Trigonal CdMoCl6 from first principles

This crystal was built from PbPtF6 (R-3m) by replacing Pb by Cd, then replacing F by Cl, then replacing Pt by Mo.

VASP relaxed the cell in rev-vdW-DF2, with PBE PAW potentials (Cl, Mo_sv, Cd), a 450 eV cutoff, Gaussian smearing of 0.1 eV.

Computing times, on virtual CPUs of a shared server
Method | k-points | One run
rev-vdW-DF2 (VASP) | 6×6×6 | 3.4 min on 6 CPUs
One run is the wall time to compute the 8-atom cell from scratch, at fixed geometry with those k-points, plus any analysis of its bands, orbitals and charges, which differs between methods.

The density of states is a broadened average over interpolated bands, and can be 20% or more from the value at the Fermi level itself. rev-vdW-DF2 often misses the gap of magnetic compounds like this one. Bulk CdMoCl6 was computed with parallel spins. At its relaxed geometry under rev-vdW-DF2, one antiparallel start ends within 15 meV per magnetic atom, so the true order is left open.

Property | rev-vdW-DF2
Formation energy (eV/atom) | −0.975
Spin moment per atom (μB) | 0.25
Volume per atom (Å³) | 31.77
Density of states at E_F (states/eV per atom) | 0.68

It has no band gap in rev-vdW-DF2, and the states at the Fermi level are mainly Mo d and Cl p.

data_CdMoCl6
_symmetry_space_group_name_H-M 'R-3m'
_symmetry_Int_Tables_number 166
_cell_length_a 11.596
_cell_length_b 11.596
_cell_length_c 6.547
_cell_angle_alpha 90
_cell_angle_beta 90
_cell_angle_gamma 120
loop_
_atom_site_label
_atom_site_fract_x
_atom_site_fract_y
_atom_site_fract_z
Cl1 0.0956 0.1912 0.2171
Mo1 0 0 0
Cd1 0 0 0.5